Crystal record: Ag2Al2S3O (C2)

Ag2Al2S3O was modelled from AgAlS2 (I-42d) by replacing 25% of the S by O in an ordered pattern.

How was it computed?
Structure relaxed by PBEsol in the program VASP. Also run on that structure: G0W0@r2SCAN (VASP). Relaxed separately: the machine-learned potential MACE-MPA-0 and the hybrid HSE06 (VASP).

Computing times, on virtual CPUs of a shared Intel Xeon server
Method | k-points | One run
PBEsol (VASP) | 7×7×7 | 5.7 min on 1 CPU
HSE06 (VASP) | 3×3×3 | 2.3 min on 16 CPUs
G0W0@r2SCAN (VASP) | 4×4×4 | 82 min on 16 CPUs
evGW@r2SCAN (VASP) | 3×3×3 | 23 min on 16 CPUs
G0W0+BSE (VASP) | 7×7×7 | 2.4 h on 16 CPUs
MACE-MPA-0 | n/a | under 1 s on 1 CPU
One run is the wall time to compute the 8-atom cell from scratch, at fixed geometry with those k-points, plus any analysis of its bands, orbitals and charges, which differs between methods. Semilocal runs correct the energies, forces and stresses of HSE06 (VASP) for a coarse k-mesh, and a single run's time leaves them out. The time of a method with +BSE in its name includes its semilocal bands and screening, but not the run whose gap it borrows.

The G0W0@r2SCAN gap is rough, as its basis and k-mesh aren't fully converged. The HSE06 k-mesh is coarse, which can put its gap about 0.05 eV off.

Where are the atoms?
The crystal is monoclinic (C2). Its primitive cell in POSCAR format:
Ag2Al2S3O
1.0
-2.7069 2.8098 4.9175
2.9568 -2.8098 5.0505
2.7069 2.8098 -4.9175
Al O S Ag
2 1 3 2
Direct
0.2803 0.7406 0.4815
0.4909 0.5094 0.0397
0.5009 0.625 0.3759
0.3647 0.8126 0.931
0.1761 0.125 0.5511
0.8684 0.4374 0.0521
0.743 0.1674 0.493
0.0757 0.0826 0.0756

Al has 1 O at 1.72 and 3 S at 2.27 to 2.29 Å; Ag has 3 S at 2.42 to 2.49 Å.

What is known of its stability?
At 0 K, PBEsol finds it unstable against strain.

What does the calculation predict?
Band gap (eV): PBEsol gives 1.82, G0W0@r2SCAN gives 3.34, HSE06 gives 2.99
Volume per atom (Å³): PBEsol gives 19.82, MACE-MPA-0 gives 21.05, HSE06 gives 20.46
Harmonic-mean electron mass (m_e): PBEsol gives 0.285, HSE06 gives 0.297
Harmonic-mean hole mass (m_e): PBEsol gives 1.86, HSE06 gives 1.63

In PBEsol the gap is indirect; the valence edge is mainly S p and Ag d; the conduction edge is mainly S s and Ag s. evGW@r2SCAN tends to overestimate gaps. The self-consistent evGW@r2SCAN in the program VASP gives a band gap of 3.71 eV. Excitons were added by the Bethe-Salpeter equation (G0W0+BSE, in VASP), on r2SCAN bands moved rigidly to the gap of G0W0@r2SCAN. The equation's k-mesh and limited bands can put its refractive index 5% off, or 10% near the absorption edge. Too narrow a borrowed gap puts the excitons too low by as much, and an index too high. In G0W0+BSE, the mean refractive index at 589 nm is 2.32.